Relaxed structures: Mn3Fe4Pd3Ni4

The amount of Cu in Mn3Fe4Pd3Ni4 was varied, by putting it in place of one Ni atom (site 4 of 4) in cells of 28 and 14 atoms. In each cell the atoms and the lattice relaxed.

Mn3Fe4Pd3Ni4 (P4mm), spin-polarized, relaxed in BEEF-vdW (VASP):
{"group": "P4mm", "cell": {"a": 2.723, "c": 24.853}, "sites": [["Fe", "1a", 0, 0, 0.4358], ["Fe", "1a", 0, 0, 0.568], ["Fe", "1a", 0, 0, 0.8573], ["Fe", "1a", 0, 0, 0.9901], ["Mn", "1a", 0, 0, 0.1448], ["Mn", "1a", 0, 0, 0.3025], ["Mn", "1a", 0, 0, 0.7017], ["Ni", "1b", 0.5, 0.5, 0.3701], ["Ni", "1b", 0.5, 0.5, 0.5019], ["Ni", "1b", 0.5, 0.5, 0.6335], ["Ni", "1b", 0.5, 0.5, 0.9235], ["Pd", "1b", 0.5, 0.5, 0.0663], ["Pd", "1b", 0.5, 0.5, 0.2237], ["Pd", "1b", 0.5, 0.5, 0.7809]]}

Mn3Fe4Pd3Ni4 (P4mm), spin-polarized, relaxed in r2SCAN (our DFT code):
{"group": "P4mm", "cell": {"a": 2.729, "c": 24.168}, "sites": [["Fe", "1a", 0, 0, 0.4359], ["Fe", "1a", 0, 0, 0.5676], ["Fe", "1a", 0, 0, 0.8572], ["Fe", "1a", 0, 0, 0.9903], ["Mn", "1a", 0, 0, 0.1452], ["Mn", "1a", 0, 0, 0.3024], ["Mn", "1a", 0, 0, 0.7016], ["Ni", "1b", 0.5, 0.5, 0.3708], ["Ni", "1b", 0.5, 0.5, 0.5024], ["Ni", "1b", 0.5, 0.5, 0.6316], ["Ni", "1b", 0.5, 0.5, 0.9237], ["Pd", "1b", 0.5, 0.5, 0.0661], ["Pd", "1b", 0.5, 0.5, 0.2238], ["Pd", "1b", 0.5, 0.5, 0.7813]]}

Cu substituting for Ni (site 4 of 4) in Mn3Fe4Pd3Ni4 (P4mm), 12.5% Cu, spin-polarized, relaxed in PBEsol (our DFT code):
28
Lattice="-2.6584 2.6584 0 -2.6584 -2.6584 0 2.6584 0 24.3883" pbc="T T T"
Pd -1.329 -1.329 1.635
Pd -1.329 1.329 1.633
Mn -2.658 0 3.543
Mn 0 0 3.543
Pd -1.329 -1.329 5.457
Pd -1.329 1.329 5.456
Mn -2.658 0 7.365
Mn 0 0 7.365
Ni -1.329 -1.329 9.014
Ni -1.329 1.329 9.012
Fe -2.658 0 10.619
Fe 0 0 10.619
Ni -1.329 -1.329 12.24
Ni -1.329 1.329 12.24
Fe -2.658 0 13.854
Fe 0 0 13.854
Ni -1.329 -1.329 15.453
Ni -1.329 1.329 15.457
Mn -2.658 0 17.115
Mn 0 0 17.115
Pd -1.329 -1.329 19.033
Pd -1.329 1.329 19.033
Fe -2.658 0 20.883
Fe 0 0 20.883
Cu -1.329 -1.329 22.527
Ni -1.329 1.329 22.521
Fe -2.658 0 24.177
Fe 0 0 24.177

Cu substituting for Ni (site 4 of 4) in Mn3Fe4Pd3Ni4 (P4mm), 12.5% Cu, spin-polarized, relaxed in r2SCAN (our DFT code):
28
Lattice="-2.7293 2.7293 0 -2.7293 -2.7293 0 2.7293 0 24.2491" pbc="T T T"
Pd -1.365 -1.365 1.613
Pd -1.365 1.365 1.609
Mn -2.729 0 3.523
Mn 0 0 3.523
Pd -1.365 -1.365 5.431
Pd -1.365 1.365 5.432
Mn -2.729 0 7.337
Mn 0 0 7.337
Ni -1.365 -1.365 8.999
Ni -1.365 1.365 9.004
Fe -2.729 0 10.572
Fe 0 0 10.572
Ni -1.365 -1.365 12.181
Ni -1.365 1.365 12.172
Fe -2.729 0 13.765
Fe 0 0 13.765
Ni -1.365 -1.365 15.315
Ni -1.365 1.365 15.321
Mn -2.729 0 17.006
Mn 0 0 17.006
Pd -1.365 -1.365 18.935
Pd -1.365 1.365 18.931
Fe -2.729 0 20.764
Fe 0 0 20.764
Cu -1.365 -1.365 22.393
Ni -1.365 1.365 22.401
Fe -2.729 0 24.032
Fe 0 0 24.032

Cu substituting for Ni (site 4 of 4) in Mn3Fe4Pd3Ni4 (P4mm), 25% Cu, spin-polarized, relaxed in PBEsol (our DFT code):
14
Lattice="2.6604 0 0 0 2.6604 0 0 0 24.4274" pbc="T T T"
Pd 1.33 1.33 1.658
Mn 0 0 3.567
Pd 1.33 1.33 5.479
Mn 0 0 7.383
Ni 1.33 1.33 9.029
Fe 0 0 10.633
Ni 1.33 1.33 12.255
Fe 0 0 13.867
Ni 1.33 1.33 15.464
Mn 0 0 17.126
Pd 1.33 1.33 19.044
Fe 0 0 20.888
Cu 1.33 1.33 22.564
Fe 0 0 24.248

Cu substituting for Ni (site 4 of 4) in Mn3Fe4Pd3Ni4 (P4mm), 25% Cu, spin-polarized, relaxed in BEEF-vdW (VASP):
14
Lattice="2.7365 0 0 0 2.7365 0 0 0 24.8405" pbc="T T T"
Pd 1.368 1.368 1.693
Mn 0 0 3.634
Pd 1.368 1.368 5.586
Mn 0 0 7.536
Ni 1.368 1.368 9.209
Fe 0 0 10.83
Ni 1.368 1.368 12.463
Fe 0 0 14.089
Ni 1.368 1.368 15.7
Mn 0 0 17.391
Pd 1.368 1.368 19.348
Fe 0 0 21.224
Cu 1.368 1.368 22.939
Fe 0 0 24.662

Cu substituting for Ni (site 4 of 4) in Mn3Fe4Pd3Ni4 (P4mm), 25% Cu, spin-polarized, relaxed in r2SCAN (our DFT code):
14
Lattice="2.7455 0 0 0 2.7455 0 0 0 24.0794" pbc="T T T"
Pd 1.373 1.373 1.63
Mn 0 0 3.519
Pd 1.373 1.373 5.414
Mn 0 0 7.304
Ni 1.373 1.373 8.973
Fe 0 0 10.511
Ni 1.373 1.373 12.085
Fe 0 0 13.653
Ni 1.373 1.373 15.184
Mn 0 0 16.86
Pd 1.373 1.373 18.762
Fe 0 0 20.575
Cu 1.373 1.373 22.23
Fe 0 0 23.897
